Relaxed structures: MgPd3

One point defect at a time was put into MgPd3: Pd-on-Mg antisite; Pd vacancy. The perfect cell has 32 atoms. Its lattice was held, and the atoms relaxed.

A neutral Pd-on-Mg antisite in MgPd3 (Pm-3m), 32-atom cell, relaxed in PBEsol (Quantum ESPRESSO):
{"group": "Pm-3m", "cell": {"a": 7.819}, "sites": [["Mg", "1b", 0.5, 0.5, 0.5], ["Mg", "3c", 0, 0.5, 0.5], ["Mg", "3d", 0, 0, 0.5], ["Pd", "1a", 0, 0, 0], ["Pd", "12i", 0, 0.2491, 0.2491], ["Pd", "12j", 0.2499, 0.2499, 0.5]]}

A neutral Pd vacancy in MgPd3 (Pm-3m), 32-atom cell, relaxed in PBEsol (Quantum ESPRESSO):
{"group": "P4/mmm", "cell": {"a": 7.819, "c": 7.819}, "sites": [["Mg", "4j", 0.2445, 0.2445, 0], ["Mg", "4k", 0.2505, 0.2505, 0.5], ["Pd", "1b", 0, 0, 0.5], ["Pd", "1c", 0.5, 0.5, 0], ["Pd", "1d", 0.5, 0.5, 0.5], ["Pd", "2e", 0, 0.5, 0.5], ["Pd", "2f", 0, 0.5, 0], ["Pd", "8s", 0, 0.2468, 0.2487], ["Pd", "8t", 0.2492, 0.5, 0.2484]]}
